Crystal record: CoNi2PdGe2Si2 (Pm)

CoNi2PdGe2Si2 was derived from CoNi3Ge2Si2 (Pm; itself made from NiSi by substitution) by replacing 33.3% of the Ni by Pd in an ordered pattern.

The geometry is from PBE (GPAW, 650 eV cutoff) under symmetry constraints. Single-point runs followed with LAK (VASP). Values from the machine-learned potential SevenNet-0 follow a separate relaxation.

Computing times, on virtual CPUs of a shared server
Method | k-points | One run
PBE (GPAW) | 7×10×6 | 2 min on 8 CPUs
LAK (VASP) | 7×10×6 | not given
SevenNet-0 | n/a | under 1 s on 1 CPU
One run is the wall time to compute the 8-atom cell from scratch, at fixed geometry with those k-points, plus any analysis of its bands, orbitals and charges, which differs between methods.

The density of states is a broadened average over interpolated bands, and can be 20% or more from the value at the Fermi level itself. The properties listed below are for a state with no moment on Co or Ni.

Formation energy (eV/atom): PBE gives −0.399, SevenNet-0 gives −0.415
Volume per atom (Å³): PBE gives 13.59, SevenNet-0 gives 13.54
Bulk modulus (GPa): SevenNet-0 gives 137
Density of states within 0.4 eV of E_F (states/eV per atom): PBE gives 0.34, LAK gives 0.29

It has no band gap in PBE, and the states at the Fermi level are mainly Co d and Ni d.

At 0 K, SevenNet-0 finds no imaginary vibration in a supercell of 32 atoms. Its PBE energy of mixing from CoNi3Ge2Si2 and CoPd3Ge2Si2 in the Pm structure is +14 meV/atom.

{"space_group": "Pm (No. 6)", "abc_angstrom": [5.441, 3.349, 5.968], "angles": [90, 90.41, 90], "sites": [["Si", "1b", 0.2943, 0.5, 0.935], ["Si", "1a", 0.693, 0, 0.0809], ["Co", "1a", 0.0059, 0, 0.8249], ["Pd", "1a", 0.5006, 0, 0.6993], ["Ni", "1b", 0.5048, 0.5, 0.2915], ["Ni", "1b", 0.9835, 0.5, 0.1839], ["Ge", "1b", 0.8334, 0.5, 0.5783], ["Ge", "1a", 0.1845, 0, 0.4061]]}